Monoclinic BaSrLaBiO6 from first principles

BaSrLaBiO6 was derived from Ba2LaTaO6 (C2/m) by replacing 50% of the Ba by Sr in an ordered pattern, then replacing Ta by Bi.

Method
HSE06: hybrid DFT (VASP), gave the structure
G0W0@r2SCAN: many-body GW (VASP), at the HSE06 geometry
r2SCAN: meta-GGA DFT (VASP), relaxed for itself

Computing times, on virtual CPUs of a shared Intel Xeon server
Method | k-points | One run
HSE06 (VASP) | 2×2×2 | 6.6 min on 2 CPUs
r2SCAN (VASP) | 5×5×5 | 5.9 min on 2 CPUs
rMS-RPBEl (VASP) | 5×5×5 | 5.4 min on 2 CPUs
mBJ (VASP) | 5×5×5 | 15 min on 1 CPU
B1WC (VASP) | 3×3×3 | 3.3 min on 16 CPUs
G0W0@r2SCAN (VASP) | 2×2×2 | 7.9 min on 8 CPUs
evGW0@r2SCAN (VASP) | 2×2×2 | 9.5 min on 16 CPUs
G0W0+BSE (VASP) | 5×5×5 | 25 min on 16 CPUs
One run is the wall time to compute the 10-atom cell from scratch, at fixed geometry with those k-points, plus any analysis of its bands, orbitals and charges, which differs between methods. Semilocal runs correct the energies, forces and stresses of HSE06 (VASP) for a coarse k-mesh, and a single run's time leaves them out. The time of a method with +BSE in its name includes its semilocal bands and screening, but not the run whose gap it borrows.

A machine-learned potential finds that this structure, once disturbed, distorts and gains at least 8 meV per atom. The G0W0@r2SCAN gap is rough, as its basis and k-mesh aren't fully converged. Spin-orbit coupling is left out of the properties listed below, though the crystal holds Bi. Optical values are for the mean permittivity over polarisations, from direct transitions, broadened by 0.1 eV or more, and lack excitons, local fields and phonons. They have a k-mesh of their own (8×8×8), which can leave them a few per cent off. For G0W0@r2SCAN they come from the transitions of r2SCAN, all moved by the difference between the direct gaps, which can jump by a few tenths of an eV where that gap changes its k-point or its bands. For HSE06 they come from its own bands, often on a coarser mesh. The onset of absorption is not the band gap. In tests on known crystals, it was typically 23% too low in PBEsol and 8% too low in r2SCAN, but 9% too high with the hybrid HSE06. The HSE06 k-mesh is coarse, which can put its gap about 0.1 eV off.

Properties
Band gap (eV): HSE06 gives 3.59, G0W0@r2SCAN gives 3.88, r2SCAN gives 2.46
Formation energy (eV/atom): HSE06 gives −2.442, r2SCAN gives −2.629
Volume per atom (Å³): HSE06 gives 16.40, r2SCAN gives 16.58
Onset of strong absorption (10 per μm), in eV: HSE06 gives 4.40, G0W0@r2SCAN gives 4.68, r2SCAN gives 3.23

In HSE06 the gap is indirect; the valence edge is mainly O p; the conduction edge is mainly O p and Bi s. The self-consistent evGW0@r2SCAN in the program VASP gives a band gap of 4.09 eV. Excitons were added by the Bethe-Salpeter equation (G0W0+BSE, in VASP), on r2SCAN bands moved rigidly to the gap of G0W0@r2SCAN. The equation's k-mesh and limited bands can put its refractive index 5% off, or 10% near the absorption edge. Too narrow a borrowed gap puts the excitons too low by as much, and an index too high. In G0W0+BSE, the mean refractive index at 589 nm is 2.11.

Stability
At 0 K, the machine-learned potential SevenNet-0 finds it unstable, with imaginary vibration in a supercell of 80 atoms (down to 65i cm⁻¹).

Structure
The crystal is monoclinic (Cm). Its primitive cell in extended XYZ format, in Å:
10
Lattice="2.9837 -3.0743 4.3356 2.9837 3.0743 4.3356 -6.1643 0 -0.0153" pbc="T T T"
O 0.608 0 2.335
O -0.67 0 6.344
O 1.265 -1.521 4.797
O -1.572 1.42 3.841
O -1.572 -1.42 3.841
O 1.265 1.521 4.797
Sr -2.986 0 2.133
Ba 2.869 0 6.53
La -6.158 0 -0.008
Bi -0.099 0 4.326